Computed properties of Li2CdCl4 (Fd-3m)

This crystal was built from Li2ZnCl4 (Fd-3m) by replacing Zn by Cd.

How was it computed?
GPAW relaxed the cell in PBEsol, with GPAW's PBE PAW data sets, plane waves to 550 eV, Gaussian smearing of 0.02 eV. That geometry also served for the hybrid HSE06+D3(BJ) (VASP) and SCAN (GPAW). A copy was also relaxed with the machine-learned potential SevenNet-l3i5.

Computing times, on virtual CPUs of a shared server
Method | k-points | One run
PBEsol (GPAW) | 4×4×4 | 2.1 min on 2 CPUs
SCAN (GPAW) | 4×4×4 | 5.8 min on 2 CPUs
HSE06+D3(BJ) (VASP) | 3×3×3 | not given
SevenNet-l3i5 | n/a | under 1 s on 1 CPU
One run is the wall time to compute the 14-atom cell from scratch, at fixed geometry with those k-points, plus any analysis of its bands, orbitals and charges, which differs between methods.

In PBEsol, the valence edge lies off the points of symmetry and was only roughly located, which at times puts the hole mass 10% or more off.

Where are the atoms?
{"space_group": "Fd-3m (No. 227, origin choice 1)", "abc_angstrom": [10.567, 10.567, 10.567], "angles": [90, 90, 90], "sites": [["Li", "16c", 0.125, 0.125, 0.125], ["Cl", "32e", 0.1345, 0.1345, 0.3655], ["Cd", "8b", 0, 0, 0.5]]}

Li has 6 Cl at 2.55 Å; Cd has 4 Cl at 2.46 Å.

What does the calculation predict?
Property | Method and value
Band gap (eV) | PBEsol gives 3.61, HSE06+D3(BJ) gives 5.22, SCAN gives 4.30
Formation energy (eV/atom) | PBEsol gives −1.546, SevenNet-l3i5 gives −1.521
Volume per atom (Å³) | PBEsol gives 21.07, SevenNet-l3i5 gives 22.54
Bulk modulus (GPa) | PBEsol gives 34, SevenNet-l3i5 gives 29
Harmonic-mean electron mass (m_e) | PBEsol gives 0.398, SCAN gives 0.433
Harmonic-mean hole mass (m_e) | PBEsol gives 1.35
Shear modulus (GPa) | PBEsol gives 11, SevenNet-l3i5 gives 11
Debye temperature from elasticity (K) | PBEsol gives 228, SevenNet-l3i5 gives 231

In PBEsol the gap is nearly direct; the valence edge is mainly Cl p; the conduction edge is mainly Cd s and Cl s.

What is known of its stability?
At 0 K, PBEsol finds no imaginary vibration at the zone centre.